Relaxed structures: MgVF6

One point defect at a time was put into MgVF6: Mg vacancy; V-on-Mg antisite; F interstitial. The perfect cell has 32 atoms. Its lattice was held, and the atoms relaxed.

A neutral Mg vacancy in MgVF6 (R-3), 32-atom cell, spin-polarized, relaxed in r2SCAN:
{"group": "R-3", "cell": {"a": 10.223, "c": 13.294}, "sites": [["F", "18f", 0.0043, 0.8018, 0.7552], ["F", "18f", 0.0108, 0.3049, 0.7495], ["F", "18f", 0.0332, 0.8735, 0.42], ["F", "18f", 0.0389, 0.1839, 0.9067], ["Mg", "9e", 0, 0.5, 0], ["V", "3b", 0, 0, 0.5], ["V", "9d", 0, 0.5, 0.5]]}

A neutral Mg vacancy in MgVF6 (R-3), 32-atom cell, spin-polarized, relaxed in PBEsol:
{"group": "R-3", "cell": {"a": 10.656, "c": 13.24}, "sites": [["F", "18f", 0.0012, 0.7788, 0.7584], ["F", "18f", 0.0136, 0.2841, 0.7464], ["F", "18f", 0.0565, 0.1843, 0.9073], ["F", "18f", 0.0604, 0.9003, 0.4204], ["Mg", "9e", 0, 0.5, 0], ["V", "3b", 0, 0, 0.5], ["V", "9d", 0, 0.5, 0.5]]}

A neutral V-on-Mg antisite in MgVF6 (R-3), 32-atom cell, spin-polarized, relaxed in r2SCAN:
{"group": "R-3", "cell": {"a": 10.223, "c": 13.294}, "sites": [["F", "18f", 0.0069, 0.8034, 0.7534], ["F", "18f", 0.0084, 0.3026, 0.7509], ["F", "18f", 0.0285, 0.1658, 0.9166], ["F", "18f", 0.0316, 0.871, 0.4194], ["Mg", "9e", 0, 0.5, 0], ["V", "3a", 0, 0, 0], ["V", "3b", 0, 0, 0.5], ["V", "9d", 0, 0.5, 0.5]]}

A neutral V-on-Mg antisite in MgVF6 (R-3), 32-atom cell, spin-polarized, relaxed in PBEsol:
{"group": "R-3", "cell": {"a": 10.656, "c": 13.24}, "sites": [["F", "18f", 0.0064, 0.2798, 0.7531], ["F", "18f", 0.0065, 0.7801, 0.753], ["F", "18f", 0.0531, 0.893, 0.4195], ["F", "18f", 0.0567, 0.1656, 0.9175], ["Mg", "9e", 0, 0.5, 0], ["V", "3a", 0, 0, 0], ["V", "3b", 0, 0, 0.5], ["V", "9d", 0, 0.5, 0.5]]}

A neutral F interstitial in MgVF6 (R-3), 32-atom cell, spin-polarized, relaxed in r2SCAN:
33
Lattice="5.1113 -2.951 4.4313 -5.1113 -2.951 4.4313 0 -5.902 -4.4313" pbc="T T T"
V -2.427 -7.364 -2.19
F 1.193 -7.652 -1.206
F -1.991 -5.93 -1.167
F -1.085 -3.416 -0.882
Mg -5.031 -8.829 -0.011
Mg 0.151 -8.76 0.074
F 1.304 -5.555 0.771
F 2.24 -2.768 1
F 1.742 -9.195 1.131
F -3.438 -9.115 1.145
F 4.615 -7.352 1.193
F -0.934 -1.201 1.177
F -0.265 -7.269 1.287
F -1.681 -5.444 1.383
F 3.774 -4.878 1.448
F -0.084 -3.912 1.552
V 0.029 -5.586 2.113
V -2.451 -10.286 2.188
F -3.748 -6.827 2.933
F 1.38 -6.67 2.9
F -4.543 -4.406 3.184
F 1.162 -10.574 3.272
F -1.972 -8.91 3.314
F 3.614 -2.607 3.259
F -1.463 -2.507 3.415
F -1.003 -6.272 3.498
F 0.661 -4.56 3.552
Mg -2.456 -7.31 4.34
Mg 2.519 -7.326 4.36
F 0.99 -8.271 5.155
F 2.222 -5.834 5.633
F -0.963 -4.064 5.627
V 0.013 -8.812 6.603

A neutral F interstitial in MgVF6 (R-3), 32-atom cell, spin-polarized, relaxed in PBEsol:
33
Lattice="5.3279 -3.0761 4.4133 -5.3279 -3.0761 4.4133 0 -6.1521 -4.4133" pbc="T T T"
V -2.564 -7.662 -2.211
F -2.362 -6.125 -1.263
F 1.36 -8.218 -1.189
F -1.18 -3.639 -1.023
Mg -5.248 -9.193 -0.012
Mg 0.104 -9.124 0.056
F 1.519 -5.722 0.952
F 1.64 -9.808 1.119
F 5.078 -7.602 1.143
F 2.539 -2.915 1.063
F -1.149 -1.034 1.125
F -3.744 -9.742 1.16
F -0.042 -7.524 1.202
F -1.572 -5.721 1.166
F -0.019 -4.147 1.533
V 0.05 -5.842 2.106
V -2.577 -10.722 2.193
V -5.282 -6.108 2.184
F -3.951 -6.999 3.069
F 1.358 -6.841 3.082
F -4.958 -4.634 3.24
F 3.903 -2.488 3.231
F 1.344 -11.228 3.274
F -2.317 -9.28 3.278
F -1.139 -6.684 3.311
F -1.427 -2.382 3.334
F 0.312 -4.805 3.651
Mg -2.549 -7.615 4.344
Mg 2.657 -7.631 4.346
F 1.203 -8.566 5.339
F 2.533 -6.106 5.628
F -1.184 -3.968 5.612
F -1.255 -8.265 5.716
